Relaxed structures: BaZnIn

In BaZnIn, every In atom was replaced by Ga, Cd or Sn. Each began in the structure of BaZnIn, and the atoms and the lattice relaxed within its symmetry.

BaZnIn (C2/m), relaxed in PBEsol:
{"group": "C2/m", "cell": {"a": 11.398, "b": 4.984, "c": 8.02, "beta": 133.17}, "sites": [["Ba", "4i", 0.2483, 0, 0.3137], ["In", "4i", 0.0806, 0.5, 0.9095], ["Zn", "4i", 0.0688, 0, 0.7162]]}

BaZnIn (C2/m), relaxed in r2SCAN+SOC:
{"group": "C2/m", "cell": {"a": 11.634, "b": 5.027, "c": 8.382, "beta": 133.82}, "sites": [["Ba", "4i", 0.2457, 0.5, 0.692], ["In", "4i", 0.0721, 0.5, 0.9038], ["Zn", "4i", 0.065, 0, 0.7208]]}

BaZnIn (C2/m), relaxed in HSE06:
{"group": "C2/m", "cell": {"a": 11.679, "b": 5.061, "c": 8.406, "beta": 133.02}, "sites": [["Ba", "4i", 0.0472, 0, 0.3053], ["In", "4i", 0.166, 0.5, 0.1004], ["Zn", "4i", 0.1631, 0.5, 0.7256]]}

BaZnIn (C2/m), relaxed in HISS:
{"group": "C2/m", "cell": {"a": 11.656, "b": 5.037, "c": 8.396, "beta": 132.94}, "sites": [["Ba", "4i", 0.0466, 0, 0.3058], ["In", "4i", 0.1656, 0.5, 0.101], ["Zn", "4i", 0.1653, 0.5, 0.7277]]}

BaZnGa (C2/m), relaxed in HSE06 (doubtful: it relaxed to a cell whose proportions differ from the given one's by over 8%):
{"group": "C2/m", "cell": {"a": 11.148, "b": 4.812, "c": 8.228, "beta": 132.15}, "sites": [["Ba", "4i", 0.0473, 0, 0.3147], ["Ga", "4i", 0.1503, 0.5, 0.0909], ["Zn", "4i", 0.1958, 0.5, 0.7777]]}

BaZnGa (C2/m), relaxed in HISS (doubtful: it relaxed to a cell whose proportions differ from the given one's by over 8%):
{"group": "C2/m", "cell": {"a": 11.094, "b": 4.76, "c": 8.207, "beta": 131.3}, "sites": [["Ba", "4i", 0.0482, 0, 0.318], ["Ga", "4i", 0.1486, 0.5, 0.0902], ["Zn", "4i", 0.2036, 0.5, 0.7905]]}

BaZnCd (C2/m), relaxed in r2SCAN+SOC:
{"group": "C2/m", "cell": {"a": 11.427, "b": 5.104, "c": 8.172, "beta": 133.86}, "sites": [["Ba", "4i", 0.2394, 0, 0.3022], ["Cd", "4i", 0.0842, 0.5, 0.9067], ["Zn", "4i", 0.067, 0, 0.7094]]}

BaZnCd (C2/m), relaxed in HSE06:
{"group": "C2/m", "cell": {"a": 11.345, "b": 5.114, "c": 8.169, "beta": 131.19}, "sites": [["Ba", "4i", 0.0598, 0, 0.3008], ["Cd", "4i", 0.1801, 0.5, 0.0988], ["Zn", "4i", 0.142, 0.5, 0.7055]]}

BaZnCd (C2/m), relaxed in HISS:
{"group": "C2/m", "cell": {"a": 11.297, "b": 5.1, "c": 8.148, "beta": 130.96}, "sites": [["Ba", "4i", 0.0612, 0, 0.3011], ["Cd", "4i", 0.1815, 0.5, 0.0982], ["Zn", "4i", 0.1404, 0.5, 0.7042]]}

BaZnSn (C2/m), relaxed in r2SCAN+SOC:
{"group": "C2/m", "cell": {"a": 11.721, "b": 5.05, "c": 8.258, "beta": 134.47}, "sites": [["Ba", "4i", 0.2488, 0.5, 0.6973], ["Sn", "4i", 0.0709, 0.5, 0.9051], ["Zn", "4i", 0.0687, 0, 0.7182]]}

BaZnSn (C2/m), relaxed in HSE06:
{"group": "C2/m", "cell": {"a": 11.74, "b": 5.069, "c": 8.295, "beta": 134.55}, "sites": [["Ba", "4i", 0.2489, 0.5, 0.6996], ["Sn", "4i", 0.0695, 0.5, 0.9047], ["Zn", "4i", 0.069, 0, 0.7206]]}

BaZnSn (C2/m), relaxed in HISS:
{"group": "C2/m", "cell": {"a": 11.701, "b": 5.05, "c": 8.264, "beta": 134.48}, "sites": [["Ba", "4i", 0.2486, 0.5, 0.6991], ["Sn", "4i", 0.0697, 0.5, 0.9054], ["Zn", "4i", 0.0699, 0, 0.7216]]}

BaZnCd (C2/m), held on the lattice of BaZnIn, relaxed in PBEsol:
{"group": "C2/m", "cell": {"a": 11.396, "b": 4.984, "c": 8.022, "beta": 133.17}, "sites": [["Ba", "4i", 0.2402, 0, 0.3033], ["Cd", "4i", 0.0821, 0.5, 0.9052], ["Zn", "4i", 0.068, 0, 0.7132]]}

BaZnCd (C2/m), held on the lattice of BaZnIn, relaxed in r2SCAN+SOC:
{"group": "C2/m", "cell": {"a": 11.633, "b": 5.03, "c": 8.368, "beta": 133.78}, "sites": [["Ba", "4i", 0.239, 0, 0.2992], ["Cd", "4i", 0.0845, 0.5, 0.9021], ["Zn", "4i", 0.064, 0, 0.7068]]}

BaZnCd (C2/m), held on the lattice of BaZnIn, relaxed in HSE06:
{"group": "C2/m", "cell": {"a": 11.682, "b": 5.062, "c": 8.41, "beta": 133.1}, "sites": [["Ba", "4i", 0.0574, 0, 0.3001], ["Cd", "4i", 0.1798, 0.5, 0.0985], ["Zn", "4i", 0.1459, 0.5, 0.7095]]}

BaZnCd (C2/m), held on the lattice of BaZnIn, relaxed in HISS:
{"group": "C2/m", "cell": {"a": 11.66, "b": 5.04, "c": 8.399, "beta": 133.04}, "sites": [["Ba", "4i", 0.059, 0, 0.3001], ["Cd", "4i", 0.182, 0.5, 0.0982], ["Zn", "4i", 0.1441, 0.5, 0.7078]]}
